Relaxed structures: MgY3Sc3Se8

One point defect at a time was put into MgY3Sc3Se8: Se vacancy (6-fold site); Sc-on-Se antisite (5-fold site). The perfect cell has 30 atoms. Its lattice was held, and the atoms relaxed.

A neutral Se vacancy (6-fold site) in MgY3Sc3Se8 (R-3m), 30-atom cell, relaxed in r2SCAN:
{"group": "R3m", "cell": {"a": 7.878, "c": 38.953}, "sites": [["Mg", "3a", 0, 0, 0.0002], ["Mg", "3a", 0, 0, 0.4993], ["Sc", "9b", 0.0047, 0.5023, 0.0011], ["Sc", "9b", 0.0065, 0.5032, 0.4997], ["Se", "3a", 0, 0, 0.3747], ["Se", "3a", 0, 0, 0.6276], ["Se", "3a", 0, 0, 0.8718], ["Se", "9b", 0.0012, 0.5006, 0.3728], ["Se", "9b", 0.0039, 0.5019, 0.8718], ["Se", "9b", 0.1672, 0.3344, 0.9606], ["Se", "9b", 0.1679, 0.3358, 0.4603], ["Y", "9b", 0.0053, 0.5026, 0.751], ["Y", "9b", 0.1667, 0.3335, 0.5822]]}

A neutral Se vacancy (6-fold site) in MgY3Sc3Se8 (R-3m), 30-atom cell, relaxed in PBEsol:
{"group": "R3m", "cell": {"a": 7.785, "c": 38.481}, "sites": [["Mg", "3a", 0, 0, 0.5007], ["Mg", "3a", 0, 0, 0.9997], ["Sc", "9b", 0.1693, 0.3387, 0.3322], ["Sc", "9b", 0.1704, 0.3407, 0.8335], ["Se", "3a", 0, 0, 0.1282], ["Se", "3a", 0, 0, 0.3721], ["Se", "3a", 0, 0, 0.6253], ["Se", "9b", 0.0042, 0.5021, 0.3731], ["Se", "9b", 0.0061, 0.5031, 0.8734], ["Se", "9b", 0.1691, 0.3381, 0.9601], ["Se", "9b", 0.1704, 0.3409, 0.4613], ["Y", "9b", 0.1668, 0.3335, 0.0844], ["Y", "9b", 0.1686, 0.3372, 0.5825]]}

A neutral Sc-on-Se antisite (5-fold site) in MgY3Sc3Se8 (R-3m), 30-atom cell, relaxed in r2SCAN:
30
Lattice="-3.9389 -6.8223 0 7.8777 0 0 -3.9389 -2.2741 12.9844" pbc="T T T"
Sc -1.89 -3.457 0.113
Sc 2.073 -3.423 0.062
Sc 4.001 -0.084 0.062
Se 0.118 -4.616 1.539
Se 1.934 -1.117 1.458
Se 4.001 -4.555 1.597
Se 5.945 -1.187 1.597
Y -1.885 -5.725 3.244
Y 0.076 -2.327 3.244
Y 2.048 -5.73 3.298
Se -3.849 -6.874 5.042
Se 0.065 -6.868 5.031
Se -1.901 -3.45 5.015
Se 2.041 -3.445 5.031
Mg 0.071 -4.589 6.439
Sc -3.881 -4.562 6.583
Sc -1.928 -1.18 6.583
Sc 2.074 -1.197 6.632
Se -1.902 -5.706 8.096
Se 0.051 -2.322 8.096
Se 4.037 -2.331 8.088
Se 2.06 -5.738 8.207
Sc -3.782 -6.913 9.779
Y -0.034 -6.967 9.895
Y -1.92 -3.439 9.854
Y 2.077 -3.309 9.895
Se -5.703 -7.935 11.47
Se -3.857 -4.738 11.47
Se 0.1 -4.606 11.506
Mg -0.24 -8.958 12.858

A neutral Sc-on-Se antisite (5-fold site) in MgY3Sc3Se8 (R-3m), 30-atom cell, relaxed in PBEsol:
30
Lattice="-3.8923 -6.7416 0 7.7845 0 0 -3.8923 -2.2472 12.827" pbc="T T T"
Sc -1.867 -3.416 0.101
Sc 2.058 -3.382 0.077
Sc 3.958 -0.091 0.077
Se 1.901 -1.098 1.437
Se 0.117 -4.562 1.517
Se 3.962 -4.464 1.61
Se 5.847 -1.199 1.61
Y -1.855 -5.658 3.216
Y 0.08 -2.306 3.216
Y 2.027 -5.665 3.259
Se -1.912 -3.391 4.95
Se -3.8 -6.795 4.979
Se 0.073 -6.825 4.956
Se 2.055 -3.392 4.956
Mg 0.062 -4.53 6.329
Sc -3.832 -4.541 6.524
Sc -1.875 -1.152 6.524
Sc 2.036 -1.176 6.525
Se -1.871 -5.663 8.01
Se 0.076 -2.29 8.01
Se 3.982 -2.299 7.992
Se 2.01 -5.655 8.079
Sc -3.825 -6.78 9.622
Y -1.881 -3.408 9.719
Y 0.032 -6.853 9.756
Y 2.059 -3.343 9.756
Se -5.637 -7.861 11.346
Se -3.795 -4.671 11.346
Se 0.098 -4.551 11.378
Mg -0.282 -8.826 12.7
